Magnetic moments of Zr6Co16Ga6Al (Fm-3m)

The starting structure is that of Zr6Cu16Al7 (Fm-3m), with Cu replaced by Co, and the Al on one of its sites replaced by Ga.

VASP relaxed the atoms and the lattice in PBE, with PBE PAW potentials (Al, Co, Ga_d, Zr_sv), a 520 eV cutoff, Gaussian smearing of 0.1 eV and 4×4×4 k-points along the computed cell's own vectors. The spins are collinear and spin–orbit coupling is left out, so no moment has an orbital part. An atom's moment is the part within a sphere round it, so the atoms' moments needn't add up to the cell's.

Computing times, on virtual CPUs of a shared Intel Xeon server
Method | k-points | Work | Runs | Total CPU time
PBE (VASP) | 4×4×4 | 1 cell of 29 atoms, relaxed | 2 | 1.7 h
A total includes any relaxation, mostly from another method's geometry, and further runs for band edges, spin states, other properties or references, whose cells and meshes can differ.

The PBE formation energy is against the pure elements, each relaxed by the same method, and has no fitted corrections. In a test on known compounds, such values lay typically 0.05 eV per atom from measured enthalpies, and over 0.18 in one case of ten. It doesn't show whether the crystal is stable against other compounds.

The crystal is cubic (Fm-3m). Its 29-atom cell in JSON:
{"lattice_angstrom": [[0.0, 5.8252, 5.8252], [5.8252, 0.0, 5.8252], [5.8252, 5.8252, 0.0]], "species": ["Al", "Co", "Co", "Co", "Co", "Co", "Co", "Co", "Co", "Co", "Co", "Co", "Co", "Co", "Co", "Co", "Co", "Ga", "Ga", "Ga", "Ga", "Ga", "Ga", "Zr", "Zr", "Zr", "Zr", "Zr", "Zr"], "fractional": [[0.0, 0.0, 0.0], [0.8774, 0.8774, 0.3678], [0.8774, 0.3678, 0.8774], [0.3678, 0.8774, 0.8774], [0.8774, 0.8774, 0.8774], [0.1226, 0.1226, 0.6322], [0.1226, 0.6322, 0.1226], [0.6322, 0.1226, 0.1226], [0.1226, 0.1226, 0.1226], [0.6747, 0.6747, 0.9759], [0.6747, 0.9759, 0.6747], [0.9759, 0.6747, 0.6747], [0.6747, 0.6747, 0.6747], [0.3253, 0.3253, 0.0241], [0.3253, 0.0241, 0.3253], [0.0241, 0.3253, 0.3253], [0.3253, 0.3253, 0.3253], [0.0, 0.0, 0.5], [0.5, 0.0, 0.5], [0.0, 0.5, 0.5], [0.5, 0.5, 0.0], [0.0, 0.5, 0.0], [0.5, 0.0, 0.0], [0.7133, 0.7133, 0.2867], [0.2867, 0.7133, 0.2867], [0.7133, 0.2867, 0.2867], [0.2867, 0.2867, 0.7133], [0.7133, 0.2867, 0.7133], [0.2867, 0.7133, 0.7133]]}

Spin moments in μB, in the same order of atoms:
PBE: −0.01 0.46 0.46 0.46 0.46 0.46 0.46 0.46 0.46 0.38 0.38 0.38 0.38 0.38 0.38 0.38 0.38 −0.02 −0.02 −0.02 −0.02 −0.02 −0.02 −0.08 −0.08 −0.08 −0.08 −0.08 −0.08

Property | Method and value
Net spin moment of the 29-atom cell | PBE gives 5.60 μB
Formation energy | PBE gives −0.416 eV/atom
Volume | PBE gives 13.63 Å³ per atom

In PBE the state given has parallel spins, and no gap or one of under 0.1 eV. Its spins started with sizes of 2.5 μB on Co. The crystal was relaxed from a start with parallel spins. No other order was tried, so the true one is left open. The relaxation kept the symmetry of the atoms and their starting spins. Any distortions of under 0.02 Å were then averaged out.